Relaxed structures: ReCr2O6

Films of ReCr2O6 were cut with (001), (100) or (101) faces. Each has the bulk's composition, and bare surfaces. The in-plane lattice was held at the bulk's, and all atoms relaxed.

ReCr2O6 (P42/mnm), spin-polarized, relaxed in r2SCAN:
{"group": "P4_2/mnm", "cell": {"a": 4.517, "c": 9.012}, "sites": [["Cr", "4e", 0, 0, 0.3339], ["O", "4f", 0.2023, 0.7977, 0.5], ["O", "8j", 0.1933, 0.8067, 0.1642], ["Re", "2a", 0, 0, 0]]}

ReCr2O6 (P42/mnm), spin-polarized, relaxed in PBEsol:
{"group": "P4_2/mnm", "cell": {"a": 4.493, "c": 8.962}, "sites": [["Cr", "4e", 0, 0, 0.3339], ["O", "4f", 0.199, 0.801, 0.5], ["O", "8j", 0.1947, 0.8053, 0.1654], ["Re", "2a", 0, 0, 0]]}

The (001) surface of ReCr2O6 (P42/mnm), 9.0 Å film, spin-polarized, relaxed in r2SCAN:
18
Lattice="4.5166 0 0 0 4.5166 0 0 0 20.4585" pbc="T T F"
O 1.324 1.324 6.578
O 3.193 3.193 6.578
Cr 0 0 6.705
Re 2.258 2.258 7.872
O 3.604 0.912 8.038
O 0.912 3.604 8.038
O 1.383 1.383 9.412
O 3.134 3.134 9.412
Cr 0 0 9.568
Cr 2.258 2.258 10.891
O 3.641 0.875 11.047
O 0.875 3.641 11.047
O 1.346 1.346 12.42
O 3.17 3.17 12.42
Re 0 0 12.586
Cr 2.258 2.258 13.754
O 3.582 0.935 13.881
O 0.935 3.582 13.881

The (001) surface of ReCr2O6 (P42/mnm), 9.0 Å film, spin-polarized, relaxed in PBEsol:
18
Lattice="4.4926 0 0 0 4.4926 0 0 0 20.4585" pbc="T T F"
O 1.29 1.29 6.622
O 3.203 3.203 6.622
Cr 0 0 6.747
Re 2.246 2.246 7.881
O 3.604 0.888 8.068
O 0.888 3.604 8.068
O 1.371 1.371 9.436
O 3.122 3.122 9.436
Cr 0 0 9.574
Cr 2.246 2.246 10.884
O 3.617 0.876 11.023
O 0.876 3.617 11.023
O 1.358 1.358 12.391
O 3.135 3.135 12.391
Re 0 0 12.578
Cr 2.246 2.246 13.712
O 3.536 0.956 13.837
O 0.956 3.536 13.837

The (100) surface of ReCr2O6 (P42/mnm), 9.0 Å film, spin-polarized, relaxed in PBEsol:
36
Lattice="4.4926 0 0 0 8.9619 0 0 0 21.5273" pbc="T T F"
O 2.918 3.057 6.417
O 2.918 5.905 6.417
O 2.89 0 6.473
Cr 2.332 1.441 7.41
Re 2.432 4.481 7.43
Cr 2.332 7.521 7.41
O 1.303 3.063 8.166
O 1.303 5.898 8.166
O 1.323 0 8.258
O 3.608 1.467 8.727
O 3.608 7.495 8.727
O 3.639 4.481 8.758
Cr 0.082 2.94 9.643
Cr 0.082 6.022 9.643
Re 0.029 0 9.657
O 0.975 1.48 10.514
O 0.945 4.481 10.496
O 0.975 7.482 10.514
O 3.191 0 11.031
O 3.221 3.001 11.013
O 3.221 5.961 11.013
Cr 2.328 1.541 11.884
Re 2.275 4.481 11.87
Cr 2.328 7.421 11.884
O 1.393 0 12.77
O 1.362 3.014 12.801
O 1.362 5.948 12.801
O 3.569 4.481 13.27
O 3.549 1.417 13.361
O 3.549 7.544 13.361
Re 0.186 0 14.098
Cr 0.086 3.04 14.117
Cr 0.086 5.922 14.117
O 0.672 1.424 15.11
O 0.644 4.481 15.054
O 0.672 7.538 15.11

The (101) surface of ReCr2O6 (P42/mnm), 8.0 Å film, spin-polarized, relaxed in r2SCAN:
36
Lattice="10.0798 0 0 0 4.5166 0 0 0 19.9087" pbc="T T F"
O 2.002 3.066 6.5
O 7.042 3.709 6.5
O 3.8 1.074 6.677
O 8.84 1.185 6.677
Cr 5.369 0.041 6.817
Cr 0.329 2.218 6.817
Re 8.068 0.003 7.835
Re 3.028 2.256 7.835
O 4.721 3.218 7.88
O 9.761 3.556 7.88
O 6.396 0.984 8.038
O 1.356 1.274 8.038
O 7.456 3.205 9.134
O 2.416 3.57 9.134
O 9.003 0.876 9.336
O 3.963 1.382 9.336
Cr 5.705 2.288 9.349
Cr 0.665 4.487 9.349
Cr 3.342 0.029 10.56
Cr 8.381 2.229 10.56
O 0.044 3.135 10.573
O 5.084 3.64 10.573
O 1.591 0.947 10.775
O 6.631 1.312 10.775
O 2.651 3.243 11.87
O 7.691 3.532 11.87
O 4.326 0.96 12.028
O 9.366 1.298 12.028
Re 0.979 2.261 12.074
Re 6.019 4.514 12.074
Cr 3.678 2.299 13.091
Cr 8.718 4.476 13.091
O 5.247 3.332 13.231
O 0.207 3.443 13.231
O 7.044 0.808 13.408
O 2.004 1.45 13.408

The (101) surface of ReCr2O6 (P42/mnm), 8.0 Å film, spin-polarized, relaxed in PBEsol:
36
Lattice="10.0249 0 0 0 4.4926 0 0 0 19.9087" pbc="T T F"
O 1.999 3.009 6.486
O 7.011 3.73 6.486
O 3.825 1.042 6.665
O 8.837 1.204 6.665
Cr 5.345 0.038 6.857
Cr 0.332 2.209 6.857
Re 8.042 0.006 7.83
Re 3.029 2.24 7.83
O 4.707 3.191 7.906
O 9.719 3.548 7.906
O 6.379 1.01 8.05
O 1.367 1.236 8.05
O 7.4 3.181 9.148
O 2.387 3.558 9.148
O 8.962 0.895 9.337
O 3.949 1.351 9.337
Cr 5.681 2.266 9.364
Cr 0.668 4.472 9.364
Cr 3.317 0.02 10.544
Cr 8.329 2.226 10.544
O 0.036 3.141 10.572
O 5.048 3.597 10.572
O 1.598 0.935 10.761
O 6.61 1.311 10.761
O 2.618 3.256 11.859
O 7.631 3.482 11.859
O 4.291 0.945 12.003
O 9.303 1.302 12.003
Re 0.956 2.253 12.079
Re 5.968 4.486 12.079
Cr 3.653 2.284 13.052
Cr 8.665 4.455 13.052
O 5.173 3.288 13.244
O 0.16 3.451 13.244
O 6.999 0.763 13.423
O 1.986 1.484 13.423
